Relaxed structures: TiNiAl5

In TiNiAl5, one Al atom in 20 (site 5 of 5) was replaced by Si or Cd. All runs used one cell of 28 atoms, in which the atoms and the lattice relaxed.

TiNiAl5 (R3m), relaxed in HISS:
{"group": "R3m", "cell": {"a": 2.855, "c": 44.963}, "sites": [["Al", "3a", 0, 0, 0.0032], ["Al", "3a", 0, 0, 0.1356], ["Al", "3a", 0, 0, 0.5701], ["Al", "3a", 0, 0, 0.7225], ["Al", "3a", 0, 0, 0.8529], ["Ni", "3a", 0, 0, 0.4295], ["Ti", "3a", 0, 0, 0.2862]]}

TiNiAl5 (R3m), relaxed in HSE06:
{"group": "R3m", "cell": {"a": 2.864, "c": 45.136}, "sites": [["Al", "3a", 0, 0, 0.1471], ["Al", "3a", 0, 0, 0.2776], ["Al", "3a", 0, 0, 0.43], ["Al", "3a", 0, 0, 0.8643], ["Al", "3a", 0, 0, 0.9967], ["Ni", "3a", 0, 0, 0.5705], ["Ti", "3a", 0, 0, 0.7138]]}

Si substituting for Al (site 5 of 5) in TiNiAl5 (R3m), 1 in 20, relaxed in r2SCAN:
{"group": "R3m", "cell": {"a": 5.689, "c": 44.966}, "sites": [["Al", "3a", 0, 0, 0.0029], ["Al", "3a", 0, 0, 0.1364], ["Al", "3a", 0, 0, 0.7218], ["Al", "3a", 0, 0, 0.8531], ["Al", "9b", 0.1668, 0.3335, 0.0552], ["Al", "9b", 0.1668, 0.3337, 0.3368], ["Al", "9b", 0.1669, 0.3337, 0.4697], ["Al", "9b", 0.1669, 0.3338, 0.1868], ["Al", "9b", 0.1678, 0.3356, 0.903], ["Ni", "3a", 0, 0, 0.4297], ["Ni", "9b", 0.0001, 0.5, 0.4295], ["Si", "3a", 0, 0, 0.5702], ["Ti", "3a", 0, 0, 0.2866], ["Ti", "9b", 0.0059, 0.5029, 0.2854]]}

Si substituting for Al (site 5 of 5) in TiNiAl5 (R3m), 1 in 20, relaxed in PBEsol:
{"group": "R3m", "cell": {"a": 5.694, "c": 44.871}, "sites": [["Al", "3a", 0, 0, 0.2219], ["Al", "3a", 0, 0, 0.3531], ["Al", "3a", 0, 0, 0.5027], ["Al", "3a", 0, 0, 0.6362], ["Al", "9b", 0.1668, 0.3335, 0.5553], ["Al", "9b", 0.1668, 0.3337, 0.8366], ["Al", "9b", 0.1669, 0.3338, 0.9695], ["Al", "9b", 0.1669, 0.3338, 0.6869], ["Al", "9b", 0.1676, 0.3352, 0.4033], ["Ni", "3a", 0, 0, 0.9296], ["Ni", "9b", 0.0001, 0.5001, 0.9294], ["Si", "3a", 0, 0, 0.0706], ["Ti", "3a", 0, 0, 0.7866], ["Ti", "9b", 0.006, 0.503, 0.7855]]}

Si substituting for Al (site 5 of 5) in TiNiAl5 (R3m), 1 in 20, relaxed in HSE06:
{"group": "R3m", "cell": {"a": 5.724, "c": 44.851}, "sites": [["Al", "3a", 0, 0, 0.0022], ["Al", "3a", 0, 0, 0.1359], ["Al", "3a", 0, 0, 0.7222], ["Al", "3a", 0, 0, 0.8532], ["Al", "9b", 0.0003, 0.5002, 0.8535], ["Al", "9b", 0.1668, 0.3335, 0.3366], ["Al", "9b", 0.1669, 0.3339, 0.0556], ["Al", "9b", 0.167, 0.3339, 0.4693], ["Al", "9b", 0.1682, 0.3364, 0.9035], ["Ni", "3a", 0, 0, 0.4298], ["Ni", "9b", 0.0001, 0.5001, 0.4296], ["Si", "3a", 0, 0, 0.5703], ["Ti", "3a", 0, 0, 0.2866], ["Ti", "9b", 0.013, 0.5065, 0.2852]]}

Cd substituting for Al (site 5 of 5) in TiNiAl5 (R3m), 1 in 20, relaxed in r2SCAN:
{"group": "R3m", "cell": {"a": 5.712, "c": 45.493}, "sites": [["Al", "3a", 0, 0, 0.2222], ["Al", "3a", 0, 0, 0.3531], ["Al", "3a", 0, 0, 0.5047], ["Al", "3a", 0, 0, 0.6352], ["Al", "9b", 0.0045, 0.5023, 0.3518], ["Al", "9b", 0.1668, 0.3335, 0.8373], ["Al", "9b", 0.1668, 0.3337, 0.9691], ["Al", "9b", 0.1668, 0.3337, 0.5556], ["Al", "9b", 0.1676, 0.3352, 0.4031], ["Cd", "3a", 0, 0, 0.0685], ["Ni", "3a", 0, 0, 0.9293], ["Ni", "9b", 0.0013, 0.5006, 0.9293], ["Ti", "3a", 0, 0, 0.7863], ["Ti", "9b", 0.1717, 0.3435, 0.1208]]}

Cd substituting for Al (site 5 of 5) in TiNiAl5 (R3m), 1 in 20, relaxed in PBEsol:
{"group": "R3m", "cell": {"a": 5.716, "c": 45.368}, "sites": [["Al", "3a", 0, 0, 0.2222], ["Al", "3a", 0, 0, 0.3531], ["Al", "3a", 0, 0, 0.5046], ["Al", "3a", 0, 0, 0.635], ["Al", "9b", 0.0043, 0.5021, 0.3519], ["Al", "9b", 0.1667, 0.3335, 0.837], ["Al", "9b", 0.1668, 0.3336, 0.9689], ["Al", "9b", 0.1668, 0.3336, 0.5556], ["Al", "9b", 0.1678, 0.3356, 0.4034], ["Cd", "3a", 0, 0, 0.0687], ["Ni", "3a", 0, 0, 0.9292], ["Ni", "9b", 0.0015, 0.5008, 0.9292], ["Ti", "3a", 0, 0, 0.7864], ["Ti", "9b", 0.1721, 0.3443, 0.1208]]}

Cd substituting for Al (site 5 of 5) in TiNiAl5 (R3m), 1 in 20, relaxed in HISS:
{"group": "R3m", "cell": {"a": 5.729, "c": 45.263}, "sites": [["Al", "3a", 0, 0, 0.2227], ["Al", "3a", 0, 0, 0.3531], ["Al", "3a", 0, 0, 0.5043], ["Al", "3a", 0, 0, 0.6346], ["Al", "9b", 0.0048, 0.5024, 0.3518], ["Al", "9b", 0.1667, 0.3334, 0.5561], ["Al", "9b", 0.1668, 0.3335, 0.9685], ["Al", "9b", 0.1672, 0.3343, 0.4037], ["Al", "9b", 0.1673, 0.3345, 0.8368], ["Cd", "3a", 0, 0, 0.0685], ["Ni", "3a", 0, 0, 0.9293], ["Ni", "9b", 0.0012, 0.5006, 0.9293], ["Ti", "3a", 0, 0, 0.7863], ["Ti", "9b", 0.1721, 0.3442, 0.1209]]}

Cd substituting for Al (site 5 of 5) in TiNiAl5 (R3m), 1 in 20, relaxed in HSE06:
{"group": "R3m", "cell": {"a": 5.746, "c": 45.432}, "sites": [["Al", "3a", 0, 0, 0.1469], ["Al", "3a", 0, 0, 0.2774], ["Al", "3a", 0, 0, 0.8653], ["Al", "3a", 0, 0, 0.9956], ["Al", "9b", 0.0002, 0.5001, 0.8647], ["Al", "9b", 0.0002, 0.5001, 0.2773], ["Al", "9b", 0.0009, 0.5005, 0.9964], ["Al", "9b", 0.0017, 0.5009, 0.4298], ["Al", "9b", 0.1691, 0.3381, 0.4816], ["Cd", "3a", 0, 0, 0.4314], ["Ni", "3a", 0, 0, 0.5707], ["Ni", "9b", 0.1673, 0.3346, 0.904], ["Ti", "3a", 0, 0, 0.7137], ["Ti", "9b", 0.0115, 0.5057, 0.7125]]}
